Crystal record: In4Se3S (Cm)

The starting structure is that of InSe (R3m), with 1/4 of the Se replaced by S in one ordered arrangement.

Structure relaxed by PBE+D3(BJ) in the program VASP. Also run on that structure: the hybrid HSE06@PBE (GPAW) and r2SCAN+rVV10 (VASP). Relaxed separately: the machine-learned potential PET-OMAD-S+D3(BJ).

Computing times, on virtual CPUs of a shared server
Method | k-points | One run
PBE+D3(BJ) (VASP) | 6×4×6 | not given
r2SCAN+rVV10 (VASP) | 6×4×6 | not given
HSE06@PBE (GPAW) | 4×2×4 | 4.8 min on 4 CPUs
PET-OMAD-S+D3(BJ) | n/a | under 1 s on 1 CPU
One run is the wall time to compute the 8-atom cell from scratch, at fixed geometry with those k-points, plus any analysis of its bands, orbitals and charges, which differs between methods.

The formation energy's elemental references include the S8 molecule.

The crystal is monoclinic (Cm). Its primitive cell in fractional coordinates:
a, b, c = 3.999, 6.92, 8.566 Å; α, β, γ = 97.68°, 103.5°, 90°
S 0.2393 0.4128 0.4787
Se 0.9209 0.3085 0.8418
Se 0.4225 0.8066 0.845
Se 0.7482 0.916 0.4963
In 0.1697 0.0608 0.3394
In 0.0006 0.0019 0.0011
In 0.6707 0.5526 0.3413
In 0.5012 0.4986 0.0024

At 0 K, PBE+D3(BJ) finds no imaginary vibration at the zone centre.

Band gap (eV): PBE+D3(BJ) gives 0.43, HSE06@PBE gives 1.01, r2SCAN+rVV10 gives 0.79
Formation energy (eV/atom): PBE+D3(BJ) gives −0.501, PET-OMAD-S+D3(BJ) gives −0.466
Volume per atom (Å³): PBE+D3(BJ) gives 28.54, PET-OMAD-S+D3(BJ) gives 26.66
Bulk modulus (GPa): PET-OMAD-S+D3(BJ) gives 35
Harmonic-mean electron mass (m_e): PBE+D3(BJ) gives 0.088, r2SCAN+rVV10 gives 0.115
Harmonic-mean hole mass (m_e): PBE+D3(BJ) gives 0.16, r2SCAN+rVV10 gives 0.22

In PBE+D3(BJ) the gap is direct; the valence edge is mainly Se p and S p; the conduction edge is mainly In s and Se p.